Relaxed structures: H2Cd2O2BrCl

The amount of S in H2Cd2O2BrCl was varied, by putting it in place of one Br atom in cells of 72 and 32 atoms. In each cell the atoms and the lattice relaxed.

S substituting for Br in H2Cd2O2BrCl (P3m1), 11.1% S, spin-polarized, relaxed in PBEsol:
{"group": "R3m", "cell": {"a": 11.044, "c": 31.375}, "sites": [["Br", "3a", 0, 0, 0.1628], ["Br", "3a", 0, 0, 0.4963], ["Br", "18c", 0.0009, 0.3342, 0.1648], ["Cd", "3a", 0, 0, 0.2765], ["Cd", "3a", 0, 0, 0.6103], ["Cd", "3a", 0, 0, 0.9438], ["Cd", "9b", 0.107, 0.214, 0.7738], ["Cd", "9b", 0.1107, 0.2214, 0.1045], ["Cd", "9b", 0.1109, 0.2217, 0.438], ["Cd", "18c", 0.0005, 0.3337, 0.6098], ["Cl", "9b", 0.1102, 0.5551, 0.3295], ["Cl", "9b", 0.1107, 0.5554, 0.6636], ["Cl", "9b", 0.1109, 0.2218, 0.3295], ["H", "9b", 0.2172, 0.4344, 0.7162], ["H", "9b", 0.2182, 0.1091, 0.8866], ["H", "9b", 0.2191, 0.4383, 0.381], ["H", "9b", 0.221, 0.442, 0.0484], ["H", "9b", 0.2215, 0.4429, 0.8866], ["H", "9b", 0.2221, 0.111, 0.5535], ["O", "9b", 0.2189, 0.4379, 0.7475], ["O", "9b", 0.2197, 0.4394, 0.4122], ["O", "9b", 0.2207, 0.1103, 0.918], ["O", "9b", 0.2215, 0.443, 0.0797], ["O", "9b", 0.2219, 0.1109, 0.5848], ["O", "9b", 0.2221, 0.4443, 0.918], ["S", "3a", 0, 0, 0.8256]]}

S substituting for Br in H2Cd2O2BrCl (P3m1), 25% S, spin-polarized, relaxed in PBEsol:
{"group": "P3m1", "cell": {"a": 7.317, "c": 10.544}, "sites": [["Br", "3d", 0.5026, 0.0053, 0.8388], ["Cd", "1a", 0, 0, 0.4997], ["Cd", "1c", "2/3", "1/3", 0.025], ["Cd", "3d", 0.0001, 0.5, 0.5041], ["Cd", "3d", 0.1624, 0.3247, 0.012], ["Cl", "1c", "2/3", "1/3", 0.3464], ["Cl", "3d", 0.1678, 0.3356, 0.3438], ["H", "1b", "1/3", "2/3", 0.1774], ["H", "1b", "1/3", "2/3", 0.6742], ["H", "3d", 0.3257, 0.1629, 0.673], ["H", "3d", 0.3344, 0.1672, 0.1906], ["O", "1b", "1/3", "2/3", 0.0842], ["O", "1b", "1/3", "2/3", 0.581], ["O", "3d", 0.331, 0.1655, 0.5799], ["O", "3d", 0.3362, 0.1681, 0.0975], ["S", "1a", 0, 0, 0.856]]}
